RuCu3 (Cmmm)

RuCu3 was derived from CoCu3 (Cmmm; itself made from Cu by substitution) by replacing Co by Ru.

How was it computed?
PBEsol: plane-wave DFT (GPAW), gave the structure
PET-OMat-S: machine-learned potential, relaxed for itself

Computing times, on virtual CPUs of a shared server
Method | k-points | One run
PBEsol (GPAW) | 9×9×15 | 98 s on 4 CPUs
PET-OMat-S | n/a | under 1 s on 1 CPU
One run is the wall time to compute the 4-atom cell from scratch, at fixed geometry with those k-points, plus any analysis of its bands, orbitals and charges, which differs between methods.

The density of states is a broadened average over interpolated bands, and can be 20% or more from the value at the Fermi level itself. The orbitals' densities at the program's own Fermi level add up to more than the PBEsol density of states. Two such values in three are over 10% too low, and some by half. The Fermi velocity is from interpolated bands, which at times puts it 10 to 20% too low.

What does the calculation predict?
Property | PBEsol | PET-OMat-S
Formation energy (eV/atom) | 0.187 | 0.171
Volume per atom (Å³) | 12.06 | 12.46
Bulk modulus (GPa) | n/a | 175
Density of states at E_F (states/eV per atom) | 0.41 | n/a
Mean Fermi velocity (10⁵ m/s) | 4.9 | n/a

It has no band gap in PBEsol, and the states at the Fermi level are mainly Ru d and Cu d.

What is known of its stability?
At 0 K, PET-OMat-S finds no imaginary vibration in a supercell of 64 atoms. In PBEsol it is unstable against its elements.

Where are the atoms?
data_RuCu3
_symmetry_space_group_name_H-M 'Cmmm'
_symmetry_Int_Tables_number 65
_cell_length_a 5.226
_cell_length_b 7.473
_cell_length_c 2.471
_cell_angle_alpha 90
_cell_angle_beta 90
_cell_angle_gamma 90
loop_
_atom_site_label
_atom_site_fract_x
_atom_site_fract_y
_atom_site_fract_z
Ru1 0 0.5 0.5
Cu1 0.25 0.25 0
Cu2 0 0 0.5